Relaxed structures: HfN

In HfN, one N atom in 16 was replaced by H, C or S. All runs used one cell of 32 atoms, in which the atoms and the lattice relaxed.

H substituting for N in HfN (Fm-3m), 1 in 16, relaxed in PBE (VASP):
{"group": "Im-3m", "cell": {"a": 9.067}, "sites": [["H", "2a", 0, 0, 0], ["Hf", "8c", 0.25, 0.25, 0.25], ["Hf", "12d", 0, 0.25, 0.5], ["Hf", "12e", 0, 0, 0.248], ["N", "6b", 0, 0, 0.5], ["N", "24h", 0, 0.2527, 0.2527]]}

C substituting for N in HfN (Fm-3m), 1 in 16, relaxed in PBE (VASP):
{"group": "Im-3m", "cell": {"a": 9.084}, "sites": [["C", "2a", 0, 0, 0], ["Hf", "8c", 0.25, 0.25, 0.25], ["Hf", "12d", 0, 0.25, 0.5], ["Hf", "12e", 0, 0, 0.2479], ["N", "6b", 0, 0, 0.5], ["N", "24h", 0, 0.2507, 0.2507]]}

S substituting for N in HfN (Fm-3m), 1 in 16, relaxed in PBE (VASP):
{"group": "Im-3m", "cell": {"a": 9.162}, "sites": [["Hf", "8c", 0.25, 0.25, 0.25], ["Hf", "12d", 0, 0.25, 0.5], ["Hf", "12e", 0, 0, 0.2686], ["N", "6b", 0, 0, 0.5], ["N", "24h", 0, 0.25, 0.25], ["S", "2a", 0, 0, 0]]}
